PdCo2AuIn6 (Pm)

This crystal was built from PdNi2AgIn6 (Pm; itself made from Ni2In3 by substitution) by replacing Ag by Au, then replacing Ni by Co.

VASP relaxed the cell in r2SCAN, with PBE PAW potentials (Co, Pd, In_d, Au), a 450 eV cutoff, Gaussian smearing of 0.1 eV.

Computing times, on virtual CPUs of a shared Intel Xeon server
Method | k-points | One run
r2SCAN (VASP) | 6×7×4 | not given
SCAN (VASP) | 6×7×4 | not given
PBEsol+DMFT (w2dynamics) | 8×6×4 | 7.8 min on 16 CPUs
One run is the wall time to compute the 10-atom cell from scratch, at fixed geometry with those k-points, plus any analysis of its bands, orbitals and charges, which differs between methods. DMFT's k-points and times are for primitive cells, which can have fewer atoms, and one run covers its bands and all the iterations of its loop.

The properties listed below are for a state with no moment on Co. Optical values are for the mean permittivity over polarisations, from direct transitions, broadened by 0.1 eV or more, and lack excitons, local fields and phonons. They have a k-mesh of their own (8×10×6), which can leave them a few per cent off. Free electrons have Gaussian fillings of 0.2 eV here, and an assumed damping of 0.1 eV. In tests on known metals, the reflectance of orange or red light was typically 5 points off, but up to 30 in coloured ones such as copper and gold. In tests on known crystals, the index and extinction at 193 nm were typically 0.1 off, and at times 0.6. The density of states is a broadened average over interpolated bands, and can be 20% or more from the value at the Fermi level itself.

Monoclinic, Pm (No. 6), with a = 5.471 Å, b = 4.486 Å, c = 7.833 Å, β = 91.1°
Co 1b (0.133, 1/2, 0.836), 1b (0.868, 1/2, 0.162)
Pd 1a (0.165, 0, 0.336)
Au 1a (0.825, 0, 0.664)
In 1a (0.334, 0, 0.681), 1b (0.635, 1/2, 0.852), 1a (0.011, 0, 0.003), 1b (0.358, 1/2, 0.163), 1a (0.660, 0, 0.309), 1b (0.010, 1/2, 0.495)

Property | r2SCAN
Formation energy (eV/atom) | −0.129
Volume per atom (Å³) | 19.22
Reflectance at 589 nm (%) | 56.1
Refractive index at 589 nm | 3.83
Extinction coefficient at 193 nm | 2.05
Density of states within 0.4 eV of E_F (states/eV per atom) | 0.53

It has no band gap in r2SCAN, and the states at the Fermi level are mainly Co d. Dynamical mean-field theory (PBEsol+DMFT in w2dynamics; U = 7.3 eV and J = 0.88 eV on Co d) describes the paramagnet at 600 K. Such results depend on U and J. The paramagnet is a Fermi liquid. It has a mass enhancement of 1.4 and no large unscreened d moment.